Computed properties of K2BaCd2Se4 (C2/m)

This crystal was built from Cs2BaCd2Se4 (C2/m) by replacing Cs by K.

How was it computed?
Structure relaxed by PBEsol in the program VASP. Also run on that structure: the hybrid HSE06 (VASP) and MGGAC (VASP). Relaxed separately: the machine-learned potential PET-OMat-S.

Computing times, on virtual CPUs of a shared Intel Xeon server
Method | k-points | One run
PBEsol (VASP) | 6×3×6 | 3.5 min on 2 CPUs
MGGAC (VASP) | 6×3×6 | 5.5 min on 2 CPUs
B3LYP (VASP) | 3×2×3 | 3.2 min on 12 CPUs
HSE06 (VASP) | 3×2×3 | 2.9 min on 12 CPUs
PET-OMat-S | n/a | under 1 s on 1 CPU
One run is the wall time to compute the 9-atom cell from scratch, at fixed geometry with those k-points, plus any analysis of its bands, orbitals and charges, which differs between methods.

MGGAC is a meta-GGA whose exchange comes from a model hole and depends on the kinetic energy density alone.

What does the calculation predict?
Property | Method and value
Band gap (eV) | PBEsol gives 1.21, HSE06 gives 2.21, MGGAC gives 2.36
Formation energy (eV/atom) | PBEsol gives −1.115, PET-OMat-S gives −1.136
Volume per atom (Å³) | PBEsol gives 31.95, PET-OMat-S gives 34.34
Bulk modulus (GPa) | PBEsol gives 17, PET-OMat-S gives 17
Harmonic-mean electron mass (m_e) | MGGAC gives 0.310
Shear modulus (GPa) | PBEsol gives 9, PET-OMat-S gives 9
Debye temperature from elasticity (K) | PBEsol gives 150, PET-OMat-S gives 150

In PBEsol the gap is indirect; the valence edge is mainly Se p; the conduction edge is mainly Se s, Cd s and Se p.

What is known of its stability?
At 0 K, PET-OMat-S finds no imaginary vibration in a supercell of 72 atoms.

Where are the atoms?
data_K2BaCd2Se4
_symmetry_space_group_name_H-M 'C2/m'
_symmetry_Int_Tables_number 12
_cell_length_a 17.065
_cell_length_b 4.371
_cell_length_c 8.526
_cell_angle_alpha 90
_cell_angle_beta 115.28
_cell_angle_gamma 90
loop_
_atom_site_label
_atom_site_fract_x
_atom_site_fract_y
_atom_site_fract_z
Se1 0.2168 0 0.1822
Se2 0.486 0 0.2618
Cd1 0.3283 0 0.0266
K1 0.1167 0 0.5686
Ba1 0 0 0